Trigonal MoGaN2 from first principles

MoGaN2 was derived from MoAlN2 (P3m1; itself made from MoN by substitution) by replacing Al by Ga.

Our DFT code relaxed the cell in r2SCAN, with our DFT code's soft PAW datasets, plane waves to 500 eV, Gaussian smearing of 0.1 eV. A copy was also relaxed with PBEsol (our DFT code).

Computing times, on virtual CPUs of a shared AMD EPYC server
Method | k-points | One run
r2SCAN (our DFT code) | 14×14×6 | 34 s on 1 CPU
r2SCAN (VASP) | 14×14×6 | not given
PBEsol (our DFT code) | 14×14×6 | 22 s on 1 CPU
OFR2 (VASP) | 14×14×6 | not given
LAK (VASP) | 14×14×6 | not given
HSE06 (our DFT code) | 11×11×5 | 47 s on 2 CPUs
RPA@r2SCAN (VASP) | n/a | not given
PBEsol+DMFT (w2dynamics) | 24×24×10 | not given
One run is the wall time to compute the 4-atom cell from scratch, at fixed geometry with those k-points, plus any analysis of its bands, orbitals and charges, which differs between methods. The RPA's time for a cell covers about twenty starts of its program, on the primitive cell and several k-meshes, which count as one run. DMFT's k-points and times are for primitive cells, which can have fewer atoms, and one run covers its bands and all the iterations of its loop.

The plasma energy is the unscreened one, from the bands' slopes on the Fermi surface, which was sampled on a fine grid of its own, and not on the k-mesh. It is not the plasmon's energy, which is shifted by transitions between bands. Among metals that have been measured, Drude fits to optical data mostly come within 10% of such values for simple and noble metals. They are up to about 40% lower for transition metals and their compounds, and lower still for strongly correlated ones. The mean over directions is a root mean square. The product ρλ of resistivity and mean free path follows from the Fermi surface alone, which was sampled on a fine grid of its own, and not on the k-mesh. It assumes one mean free path λ for all electrons, and gives neither ρ nor λ by itself. The smaller it is, the less resistivity a thin film's or wire's surfaces add. As a guide to real films it is rough: among metals that have been measured, fits to resistivity against thickness match it for some, and are larger for most, at times tenfold. The mean over directions is a harmonic one.

data_MoGaN2
_symmetry_space_group_name_H-M 'P3m1'
_symmetry_Int_Tables_number 156
_cell_length_a 3.03
_cell_length_b 3.03
_cell_length_c 5.838
_cell_angle_alpha 90
_cell_angle_beta 90
_cell_angle_gamma 120
loop_
_atom_site_label
_atom_site_fract_x
_atom_site_fract_y
_atom_site_fract_z
N1 0.3333 0.6667 0.6634
N2 0 0 0.122
Ga1 0.3333 0.6667 0.9946
Mo1 0 0 0.4704

Formation energy (eV/atom): r2SCAN gives −0.247, PBEsol gives −0.251
Volume per atom (Å³): r2SCAN gives 11.61, PBEsol gives 11.49
Drude plasma energy (mean over directions), in eV: PBEsol gives 3.99
Resistivity times mean free path, ρλ (mean over directions), in 10⁻¹⁶ Ω m²: PBEsol gives 11.4

It has no band gap in r2SCAN, and the states at the Fermi level are mainly Mo d. It has none in HSE06 either. LDA in the program VASP disagrees on the formation energy, giving −0.481 eV/atom. Dynamical mean-field theory (PBEsol+DMFT in w2dynamics; U = 3.7 eV and J = 0.53 eV on Mo d; a static U of 6 eV on N p) describes the paramagnet at 600 K. Such results depend on U and J, and some true Mott insulators stay metals. The paramagnet is a Fermi liquid. It has a mass enhancement of 1.2 and no large unscreened d moment.

At 0 K, PBEsol finds an imaginary vibration in a supercell of 200 atoms, which may only come from too few k-points. The RPA's numerical error is about 5 meV per atom in a crystal with a clear gap and 15 in one without, or at times three times that, so it doesn't resolve smaller differences. In RPA@r2SCAN (VASP), at the r2SCAN geometry, this crystal's formation energy from the elements is −0.130 eV/atom.